Tetragonal BeZn2 from first principles

This crystal was derived from BeAu2 (I4/mmm) by replacing Au by Zn.

The geometry is from r2SCAN (our DFT code, 500 eV cutoff) under symmetry constraints. Values from the hybrid HSE06 (our DFT code) follow a separate relaxation.

Computing times, on virtual CPUs of a shared AMD EPYC server
Method | k-points | One run
r2SCAN (our DFT code) | 13×13×13 | 24 s on 1 CPU
LAK (VASP) | 13×13×13 | not given
HSE06 (our DFT code) | 11×11×11 | 24 s on 4 CPUs
One run is the wall time to compute the 3-atom cell from scratch, at fixed geometry with those k-points, plus any analysis of its bands, orbitals and charges, which differs between methods.

A machine-learned potential finds that this structure, once disturbed, distorts and gains at least 41 meV per atom. The plasma energy is the unscreened one, from the bands' slopes on the Fermi surface, which was sampled on a fine grid of its own, and not on the k-mesh. It is not the plasmon's energy, which is shifted by transitions between bands. Among metals that have been measured, Drude fits to optical data mostly come within 10% of such values for simple and noble metals. They are up to about 40% lower for transition metals and their compounds, and lower still for strongly correlated ones. The mean over directions is a root mean square. The product ρλ of resistivity and mean free path follows from the Fermi surface alone, which was sampled on a fine grid of its own, and not on the k-mesh. It assumes one mean free path λ for all electrons, and gives neither ρ nor λ by itself. The smaller it is, the less resistivity a thin film's or wire's surfaces add. As a guide to real films it is rough: among metals that have been measured, fits to resistivity against thickness match it for some, and are larger for most, at times tenfold. The mean over directions is a harmonic one. HSE06 tends to make a metal's bands too wide and its moments too large, so a GGA is often nearer to measurement.

The crystal is tetragonal (I4/mmm). Its primitive cell in POSCAR format:
BeZn2
1.0
0 -2.5975 0
-2.5975 0 0
1.2988 -1.2988 -5.4313
Be Zn
1 2
Direct
0 0 0
0.347 0.653 0.3059
0.653 0.347 0.6941

Formation energy (eV/atom): r2SCAN gives 0.156, HSE06 gives 0.185
Volume per atom (Å³): r2SCAN gives 12.22, HSE06 gives 12.73
Drude plasma energy (mean over directions), in eV: r2SCAN gives 8.85
Resistivity times mean free path, ρλ (mean over directions), in 10⁻¹⁶ Ω m²: r2SCAN gives 8.20

It has no band gap in r2SCAN, and the states at the Fermi level are mainly Zn s and Zn p. It has none in HSE06 either.

At 0 K, PBEsol in our DFT code finds almost no stiffness against one strain. In r2SCAN it is unstable against its elements.